Relaxed structures: Ta4C3

One point defect at a time was put into Ta4C3: C vacancy (site 3 of 3); Ta vacancy (site 4 of 4). The perfect cell has 28 atoms. Its lattice was held, and the atoms relaxed.

A neutral C vacancy (site 3 of 3) in Ta4C3 (R3m), 28-atom cell, relaxed in PBEsol (Quantum ESPRESSO):
{"group": "R3m", "cell": {"a": 6.206, "c": 30.475}, "sites": [["C", "3a", 0, 0, 0.0008], ["C", "3a", 0, 0, 0.4987], ["C", "9b", 0.0022, 0.5011, 0.0038], ["C", "9b", 0.1667, 0.3333, 0.2487], ["C", "9b", 0.1675, 0.335, 0.831], ["Ta", "3a", 0, 0, 0.2066], ["Ta", "3a", 0, 0, 0.3757], ["Ta", "3a", 0, 0, 0.6254], ["Ta", "3a", 0, 0, 0.7912], ["Ta", "9b", 0.0056, 0.5028, 0.2058], ["Ta", "9b", 0.1668, 0.3336, 0.1239], ["Ta", "9b", 0.1673, 0.3346, 0.7088], ["Ta", "9b", 0.1687, 0.3373, 0.96]]}

A neutral Ta vacancy (site 4 of 4) in Ta4C3 (R3m), 28-atom cell, relaxed in PBEsol (Quantum ESPRESSO):
{"group": "R3m", "cell": {"a": 6.206, "c": 30.475}, "sites": [["C", "3a", 0, 0, 0.0032], ["C", "3a", 0, 0, 0.4979], ["C", "3a", 0, 0, 0.9162], ["C", "9b", 0.001, 0.5005, 0.0037], ["C", "9b", 0.0105, 0.5052, 0.4955], ["C", "9b", 0.1676, 0.3352, 0.2487], ["Ta", "3a", 0, 0, 0.3762], ["Ta", "3a", 0, 0, 0.6277], ["Ta", "3a", 0, 0, 0.7895], ["Ta", "9b", 0.0045, 0.5023, 0.2079], ["Ta", "9b", 0.0073, 0.5037, 0.7929], ["Ta", "9b", 0.1676, 0.3352, 0.7085], ["Ta", "9b", 0.1697, 0.3395, 0.9574]]}
